Tetragonal MgSc2InN from first principles

The starting structure is a calculated one from the Alexandria database (agm001614592).

How was it computed?
Structure relaxed by PBEsol in a DFT program. Relaxed separately: the hybrid HSE06.

Computing times, on virtual CPUs of a shared AMD EPYC server
Method | k-points | One run
PBEsol | 9×9×9 | 19 s on 1 CPU
r2SCAN | 9×9×9 | 34 s on 1 CPU
HSE06 | 7×7×7 | 49 s on 2 CPUs
One run is the wall time to compute the 5-atom cell from scratch, at fixed geometry with those k-points, plus any analysis of its bands, orbitals and charges, which differs between methods.

The plasma energy is the unscreened one, from the bands' slopes on the Fermi surface, which was sampled on a fine grid of its own, and not on the k-mesh. It is not the plasmon's energy, which is shifted by transitions between bands. Among metals that have been measured, Drude fits to optical data mostly come within 10% of such values for simple and noble metals. They are up to about 40% lower for transition metals and their compounds, and lower still for strongly correlated ones. The mean over directions is a root mean square. The product ρλ of resistivity and mean free path follows from the Fermi surface alone, which was sampled on a fine grid of its own, and not on the k-mesh. It assumes one mean free path λ for all electrons, and gives neither ρ nor λ by itself. The smaller it is, the less resistivity a thin film's or wire's surfaces add. As a guide to real films it is rough: among metals that have been measured, fits to resistivity against thickness match it for some, and are larger for most, at times tenfold. The mean over directions is a harmonic one, and can be far from the value in any one direction: here the values in the basal plane and along c differ by a factor of up to 2.4. HSE06 tends to make a metal's bands too wide and its moments too large, so a GGA is often nearer to measurement.

Where are the atoms?
The crystal is tetragonal (P4/mmm). Its primitive cell in fractional coordinates:
a, b, c = 4.412, 4.412, 4.335 Å; α, β, γ = 90°, 90°, 90°
N 0 0 0.5
Mg 0 0 0
Sc 0 0.5 0.5
Sc 0.5 0 0.5
In 0.5 0.5 0

What is known of its stability?
At 0 K, PBEsol finds no imaginary vibration in a supercell of 135 atoms.

What does the calculation predict?
Method | Formation energy (eV/atom) | Volume per atom (Å³) | Drude plasma energy (mean over directions), in eV | Resistivity times mean free path, ρλ (mean over directions), in 10⁻¹⁶ Ω m²
PBEsol | −0.999 | 16.88 | 1.50 | 82.2
HSE06 | −1.013 | 17.19 | n/a | n/a

It has no band gap in PBEsol, and the states at the Fermi level are mainly Sc d. It has none in HSE06 either. With a finer grid through the Fermi surface, PBEsol gives a Drude plasma energy (mean over directions) of 1.54 eV.